Relaxed structures: Sn2Ta2O7

In Sn2Ta2O7, every Sn atom was replaced by Ge or Pb. Each began in the structure of Sn2Ta2O7, and the atoms and the lattice relaxed within its symmetry.

Sn2Ta2O7 (Fd-3m), unstable to distortion according to a learned potential, relaxed in PBE (VASP):
{"group": "Fd-3m", "origin": 2, "cell": {"a": 10.725}, "sites": [["O", "8b", 0.125, 0.125, 0.625], ["O", "48f", 0.0619, 0.375, 0.375], ["Sn", "16d", 0, 0, 0.5], ["Ta", "16c", 0, 0, 0]]}

Ge2Ta2O7 (Fd-3m), held on the lattice of Sn2Ta2O7, relaxed in PBE (VASP):
{"group": "Fd-3m", "origin": 2, "cell": {"a": 10.725}, "sites": [["Ge", "16d", 0, 0, 0.5], ["O", "8b", 0.125, 0.125, 0.625], ["O", "48f", 0.0631, 0.375, 0.375], ["Ta", "16c", 0, 0, 0]]}
